Relaxed structures: Sn4S5Se2Te

Biaxial strain was applied to Sn4S5Se2Te in the (001) plane. Positive strain is tensile. Indices refer to the conventional cell of the ordered crystal (Cm). The atoms and the rest of the lattice relaxed, so that the only stress is the imposed one.

Sn4S5Se2Te (Cm), relaxed in LDA (SIESTA):
{"group": "Cm", "cell": {"a": 12.845, "b": 7.49, "c": 7.463, "beta": 124.02}, "sites": [["S", "2a", 0.3691, 0.5, 0.6064], ["S", "2a", 0.3723, 0.5, 0.1234], ["S", "2a", 0.382, 0, 0.1378], ["S", "4b", 0.1299, 0.2562, 0.1262], ["Se", "4b", 0.1281, 0.2401, 0.6228], ["Sn", "2a", 0.1265, 0.5, 0.3682], ["Sn", "2a", 0.1304, 0.5, 0.8823], ["Sn", "4b", 0.3721, 0.2542, 0.3681], ["Te", "2a", 0.3598, 0, 0.6478]]}

Sn4S5Se2Te (Cm), +0.75% biaxial strain in the (001) plane, relaxed in r2SCAN (VASP):
{"group": "Cm", "cell": {"a": 13.151, "b": 7.669, "c": 7.579, "beta": 124.48}, "sites": [["S", "2a", 0.3668, 0.5, 0.598], ["S", "2a", 0.3684, 0.5, 0.1264], ["S", "2a", 0.3852, 0, 0.1481], ["S", "4b", 0.1333, 0.2644, 0.1291], ["Se", "4b", 0.1246, 0.2496, 0.6208], ["Sn", "2a", 0.1268, 0.5, 0.3695], ["Sn", "2a", 0.1292, 0.5, 0.8818], ["Sn", "4b", 0.3725, 0.255, 0.3685], ["Te", "2a", 0.3628, 0, 0.6394]]}

Sn4S5Se2Te (Cm), +0.75% biaxial strain in the (001) plane, relaxed in PBEsol (VASP):
{"group": "Cm", "cell": {"a": 12.999, "b": 7.591, "c": 7.504, "beta": 124.39}, "sites": [["S", "2a", 0.3683, 0.5, 0.6027], ["S", "2a", 0.3699, 0.5, 0.1251], ["S", "2a", 0.3838, 0, 0.1433], ["S", "4b", 0.1316, 0.2612, 0.1272], ["Se", "4b", 0.1268, 0.245, 0.6219], ["Sn", "2a", 0.1269, 0.5, 0.3689], ["Sn", "2a", 0.1293, 0.5, 0.8812], ["Sn", "4b", 0.3725, 0.2547, 0.3687], ["Te", "2a", 0.36, 0, 0.6432]]}

Sn4S5Se2Te (Cm), +0.75% biaxial strain in the (001) plane, relaxed in LDA (SIESTA):
{"group": "Cm", "cell": {"a": 12.941, "b": 7.546, "c": 7.464, "beta": 124.38}, "sites": [["S", "2a", 0.3692, 0.5, 0.6066], ["S", "2a", 0.3712, 0.5, 0.1236], ["S", "2a", 0.3824, 0, 0.1388], ["S", "4b", 0.1302, 0.2581, 0.1258], ["Se", "4b", 0.1279, 0.2418, 0.6232], ["Sn", "2a", 0.1267, 0.5, 0.3685], ["Sn", "2a", 0.1298, 0.5, 0.8816], ["Sn", "4b", 0.3722, 0.2545, 0.3685], ["Te", "2a", 0.3599, 0, 0.6459]]}

Sn4S5Se2Te (Cm), +1.5% biaxial strain in the (001) plane, relaxed in r2SCAN (VASP):
{"group": "Cm", "cell": {"a": 13.249, "b": 7.726, "c": 7.58, "beta": 124.78}, "sites": [["S", "2a", 0.3667, 0.5, 0.598], ["S", "2a", 0.3676, 0.5, 0.1266], ["S", "2a", 0.3854, 0, 0.1489], ["S", "4b", 0.1337, 0.2661, 0.1289], ["Se", "4b", 0.1243, 0.2509, 0.6209], ["Sn", "2a", 0.1268, 0.5, 0.3694], ["Sn", "2a", 0.1291, 0.5, 0.8815], ["Sn", "4b", 0.3726, 0.2553, 0.3688], ["Te", "2a", 0.3633, 0, 0.6386]]}

Sn4S5Se2Te (Cm), +1.5% biaxial strain in the (001) plane, relaxed in PBEsol (VASP):
{"group": "Cm", "cell": {"a": 13.096, "b": 7.648, "c": 7.504, "beta": 124.71}, "sites": [["S", "2a", 0.3683, 0.5, 0.6027], ["S", "2a", 0.3691, 0.5, 0.1254], ["S", "2a", 0.384, 0, 0.1443], ["S", "4b", 0.132, 0.2629, 0.1269], ["Se", "4b", 0.1265, 0.2466, 0.6221], ["Sn", "2a", 0.127, 0.5, 0.3689], ["Sn", "2a", 0.1291, 0.5, 0.8807], ["Sn", "4b", 0.3725, 0.255, 0.369], ["Te", "2a", 0.3604, 0, 0.642]]}

Sn4S5Se2Te (Cm), +1.5% biaxial strain in the (001) plane, relaxed in LDA (SIESTA):
{"group": "Cm", "cell": {"a": 13.037, "b": 7.602, "c": 7.462, "beta": 124.71}, "sites": [["S", "2a", 0.3692, 0.5, 0.6067], ["S", "2a", 0.3702, 0.5, 0.1238], ["S", "2a", 0.3826, 0, 0.1397], ["S", "4b", 0.1307, 0.2598, 0.1255], ["Se", "4b", 0.1277, 0.2433, 0.6235], ["Sn", "2a", 0.1269, 0.5, 0.3686], ["Sn", "2a", 0.1294, 0.5, 0.881], ["Sn", "4b", 0.3724, 0.2549, 0.3688], ["Te", "2a", 0.3601, 0, 0.6445]]}

Sn4S5Se2Te (Cm), +2.25% biaxial strain in the (001) plane, relaxed in r2SCAN (VASP):
{"group": "Cm", "cell": {"a": 13.246, "b": 7.783, "c": 7.581, "beta": 124.44}, "sites": [["S", "2a", 0.1143, 0.5, 0.3783], ["S", "2a", 0.1333, 0, 0.3933], ["S", "2a", 0.1333, 0, 0.8648], ["S", "4b", 0.3659, 0.2324, 0.8605], ["Se", "4b", 0.376, 0.2478, 0.3729], ["Sn", "2a", 0.371, 0, 0.6232], ["Sn", "2a", 0.3732, 0, 0.1158], ["Sn", "4b", 0.1274, 0.2443, 0.6238], ["Te", "2a", 0.1362, 0.5, 0.9102]]}

Sn4S5Se2Te (Cm), +2.25% biaxial strain in the (001) plane, relaxed in PBEsol (VASP):
{"group": "Cm", "cell": {"a": 13.117, "b": 7.705, "c": 7.504, "beta": 124.54}, "sites": [["S", "2a", 0.1157, 0.5, 0.3766], ["S", "2a", 0.1318, 0, 0.3893], ["S", "2a", 0.1318, 0, 0.8664], ["S", "4b", 0.3675, 0.2354, 0.8617], ["Se", "4b", 0.3738, 0.2519, 0.3698], ["Sn", "2a", 0.3711, 0, 0.6224], ["Sn", "2a", 0.373, 0, 0.115], ["Sn", "4b", 0.1274, 0.2446, 0.6241], ["Te", "2a", 0.139, 0.5, 0.919]]}

Sn4S5Se2Te (Cm), +2.25% biaxial strain in the (001) plane, relaxed in LDA (SIESTA):
{"group": "Cm", "cell": {"a": 13.042, "b": 7.658, "c": 7.46, "beta": 124.46}, "sites": [["S", "2a", 0.1171, 0.5, 0.3747], ["S", "2a", 0.1307, 0, 0.8684], ["S", "2a", 0.1308, 0, 0.3853], ["S", "4b", 0.3689, 0.2385, 0.8631], ["Se", "4b", 0.3725, 0.2552, 0.3688], ["Sn", "2a", 0.3709, 0, 0.6222], ["Sn", "2a", 0.373, 0, 0.1148], ["Sn", "4b", 0.1275, 0.2447, 0.6242], ["Te", "2a", 0.1395, 0.5, 0.9225]]}

Sn4S5Se2Te (Cm), +2.25% biaxial strain in the (001) plane, other dimensions held, relaxed in r2SCAN (VASP):
{"group": "Cm", "cell": {"a": 13.347, "b": 7.783, "c": 7.631, "beta": 124.77}, "sites": [["S", "2a", 0.3658, 0.5, 0.5953], ["S", "2a", 0.3667, 0.5, 0.1274], ["S", "2a", 0.3864, 0, 0.1516], ["S", "4b", 0.1346, 0.268, 0.1298], ["Se", "4b", 0.1234, 0.2528, 0.6199], ["Sn", "2a", 0.1267, 0.5, 0.3695], ["Sn", "2a", 0.1292, 0.5, 0.882], ["Sn", "4b", 0.3725, 0.2556, 0.3687], ["Te", "2a", 0.3641, 0, 0.6374]]}

Sn4S5Se2Te (Cm), +2.25% biaxial strain in the (001) plane, other dimensions held, relaxed in PBEsol (VASP):
{"group": "Cm", "cell": {"a": 13.192, "b": 7.705, "c": 7.558, "beta": 124.65}, "sites": [["S", "2a", 0.3671, 0.5, 0.5995], ["S", "2a", 0.368, 0.5, 0.1263], ["S", "2a", 0.3852, 0, 0.1474], ["S", "4b", 0.1331, 0.265, 0.1281], ["Se", "4b", 0.1254, 0.2488, 0.621], ["Sn", "2a", 0.127, 0.5, 0.3691], ["Sn", "2a", 0.1291, 0.5, 0.8812], ["Sn", "4b", 0.3725, 0.2553, 0.3689], ["Te", "2a", 0.3615, 0, 0.6405]]}

Sn4S5Se2Te (Cm), +2.25% biaxial strain in the (001) plane, other dimensions held, relaxed in LDA (SIESTA):
{"group": "Cm", "cell": {"a": 13.134, "b": 7.658, "c": 7.517, "beta": 124.62}, "sites": [["S", "2a", 0.368, 0.5, 0.6033], ["S", "2a", 0.3691, 0.5, 0.1244], ["S", "2a", 0.384, 0, 0.143], ["S", "4b", 0.1319, 0.2619, 0.1269], ["Se", "4b", 0.1266, 0.2455, 0.6223], ["Sn", "2a", 0.127, 0.5, 0.3689], ["Sn", "2a", 0.1294, 0.5, 0.8814], ["Sn", "4b", 0.3723, 0.2551, 0.3687], ["Te", "2a", 0.3611, 0, 0.6431]]}
